Relaxed structures: ScHF2

One point defect at a time was put into ScHF2: Sc vacancy; Cu interstitial. The perfect cell has 32 atoms. Its lattice was held, and the atoms relaxed.

A neutral Cu interstitial in ScHF2 (P4/mmm), 32-atom cell, spin-polarized, relaxed in PBE (Quantum ESPRESSO):
{"group": "C2/m", "cell": {"a": 11.454, "b": 15.661, "c": 8.099, "beta": 135.0}, "sites": [["Cu", "2b", 0, 0.5, 0], ["F", "4g", 0, 0.1345, 0], ["F", "4g", 0, 0.339, 0], ["F", "4h", 0, 0.1079, 0.5], ["F", "4h", 0, 0.3865, 0.5], ["F", "8j", 0.2489, 0.3761, 0.4986], ["F", "8j", 0.2492, 0.3717, 0.9994], ["H", "4i", 0.0044, 0.5, 0.8123], ["H", "4i", 0.0052, 0, 0.7803], ["H", "8j", 0.0054, 0.2449, 0.2976], ["Sc", "8j", 0.0001, 0.1225, 0.2504], ["Sc", "8j", 0.0001, 0.3635, 0.2521]]}
